Relaxed structures: Fe6CoNi3

The amount of Ag in Fe6CoNi3 was varied, by putting it in place of one Fe atom (site 1 of 6) in cells of 20 and 10 atoms. In each cell the atoms and the lattice relaxed.

Fe6CoNi3 (P4mm), spin-polarized, relaxed in r2SCAN:
{"group": "P4mm", "cell": {"a": 2.501, "c": 18.18}, "sites": [["Co", "1b", 0.5, 0.5, 0.4019], ["Fe", "1a", 0, 0, 0.1067], ["Fe", "1a", 0, 0, 0.3012], ["Fe", "1a", 0, 0, 0.5023], ["Fe", "1a", 0, 0, 0.6976], ["Fe", "1a", 0, 0, 0.8922], ["Fe", "1b", 0.5, 0.5, 0.9993], ["Ni", "1b", 0.5, 0.5, 0.204], ["Ni", "1b", 0.5, 0.5, 0.5996], ["Ni", "1b", 0.5, 0.5, 0.7951]]}

Ag substituting for Fe (site 1 of 6) in Fe6CoNi3 (P4mm), 8.33% Ag, spin-polarized, relaxed in r2SCAN:
20
Lattice="-2.6491 2.6491 0 -2.6491 -2.6491 0 2.6491 0 16.7942" pbc="T T T"
Fe -1.325 -1.325 0.125
Fe -1.325 1.325 0.125
Fe -2.649 0 1.905
Fe 0 0 1.882
Ni -1.325 -1.325 3.544
Ni -1.325 1.325 3.544
Fe -2.649 0 5.189
Fe 0 0 5.192
Co -1.325 -1.325 6.754
Co -1.325 1.325 6.754
Fe -2.649 0 8.293
Fe 0 0 8.295
Ni -1.325 -1.325 9.914
Ni -1.325 1.325 9.914
Fe -2.649 0 11.593
Fe 0 0 11.607
Ni -1.325 -1.325 13.218
Ni -1.325 1.325 13.218
Ag 0 0 15.011
Fe -2.649 0 15.071

Ag substituting for Fe (site 1 of 6) in Fe6CoNi3 (P4mm), 8.33% Ag, spin-polarized, relaxed in PBEsol (doubtful: it relaxed to a cell whose proportions differ from the given one's by over 8%):
20
Lattice="-2.5038 2.5038 0 -2.5038 -2.5038 0 2.5038 0 17.8172" pbc="T T T"
Fe -1.252 -1.252 0.099
Fe -1.252 1.252 0.099
Fe 0 0 1.948
Fe -2.504 0 1.962
Ni -1.252 -1.252 3.687
Ni -1.252 1.252 3.687
Fe -2.504 0 5.429
Fe 0 0 5.431
Co -1.252 -1.252 7.15
Co -1.252 1.252 7.15
Fe -2.504 0 8.871
Fe 0 0 8.87
Ni -1.252 -1.252 10.609
Ni -1.252 1.252 10.609
Fe -2.504 0 12.34
Fe 0 0 12.363
Ni -1.252 -1.252 14.066
Ni -1.252 1.252 14.066
Fe -2.504 0 15.955
Ag 0 0 15.96

Ag substituting for Fe (site 1 of 6) in Fe6CoNi3 (P4mm), 16.7% Ag, spin-polarized, relaxed in r2SCAN:
10
Lattice="2.6476 0 0 0 2.6476 0 0 0 17.1951" pbc="T T T"
Fe 1.324 1.324 0.246
Fe 0 0 2.061
Ni 1.324 1.324 3.743
Fe 0 0 5.367
Co 1.324 1.324 6.921
Fe 0 0 8.468
Ni 1.324 1.324 10.093
Fe 0 0 11.775
Ni 1.324 1.324 13.359
Ag 0 0 15.346

Ag substituting for Fe (site 1 of 6) in Fe6CoNi3 (P4mm), 16.7% Ag, spin-polarized, relaxed in PBEsol (doubtful: it relaxed to a cell whose proportions differ from the given one's by over 8%):
10
Lattice="2.5316 0 0 0 2.5316 0 0 0 17.912" pbc="T T T"
Fe 1.266 1.266 0.236
Fe 0 0 2.076
Ni 1.266 1.266 3.785
Fe 0 0 5.507
Co 1.266 1.266 7.194
Fe 0 0 8.88
Ni 1.266 1.266 10.596
Fe 0 0 12.317
Ni 1.266 1.266 13.982
Ag 0 0 16.032
